Relaxed structures: Ba2Hf2O5S

Hydrostatic pressure was applied to Ba2Hf2O5S. The atoms and the lattice relaxed at each pressure.

Ba2Hf2O5S (Pmmm), at 3 GPa, relaxed in PBE (VASP):
{"group": "Pmmm", "cell": {"a": 4.147, "b": 4.728, "c": 8.337}, "sites": [["Ba", "2t", 0.5, 0.5, 0.2295], ["Hf", "1a", 0, 0, 0], ["Hf", "1c", 0, 0, 0.5], ["O", "1b", 0.5, 0, 0], ["O", "1d", 0.5, 0, 0.5], ["O", "1e", 0, 0.5, 0], ["O", "2q", 0, 0, 0.2461], ["S", "1g", 0, 0.5, 0.5]]}

Ba2Hf2O5S (Pmmm), at 6 GPa, relaxed in PBE (VASP):
{"group": "Pmmm", "cell": {"a": 4.124, "b": 4.684, "c": 8.289}, "sites": [["Ba", "2t", 0.5, 0.5, 0.2297], ["Hf", "1a", 0, 0, 0], ["Hf", "1c", 0, 0, 0.5], ["O", "1b", 0.5, 0, 0], ["O", "1d", 0.5, 0, 0.5], ["O", "1e", 0, 0.5, 0], ["O", "2q", 0, 0, 0.2463], ["S", "1g", 0, 0.5, 0.5]]}

Ba2Hf2O5S (Pmmm), at 9 GPa, relaxed in PBE (VASP):
{"group": "Pmmm", "cell": {"a": 4.104, "b": 4.645, "c": 8.246}, "sites": [["Ba", "2t", 0.5, 0.5, 0.23], ["Hf", "1a", 0, 0, 0], ["Hf", "1c", 0, 0, 0.5], ["O", "1b", 0.5, 0, 0], ["O", "1d", 0.5, 0, 0.5], ["O", "1e", 0, 0.5, 0], ["O", "2q", 0, 0, 0.2464], ["S", "1g", 0, 0.5, 0.5]]}

Ba2Hf2O5S (Pmmm), at 12 GPa, relaxed in PBE (VASP):
{"group": "Pmmm", "cell": {"a": 4.084, "b": 4.61, "c": 8.205}, "sites": [["Ba", "2t", 0.5, 0.5, 0.2301], ["Hf", "1a", 0, 0, 0], ["Hf", "1c", 0, 0, 0.5], ["O", "1b", 0.5, 0, 0], ["O", "1d", 0.5, 0, 0.5], ["O", "1e", 0, 0.5, 0], ["O", "2q", 0, 0, 0.2466], ["S", "1g", 0, 0.5, 0.5]]}
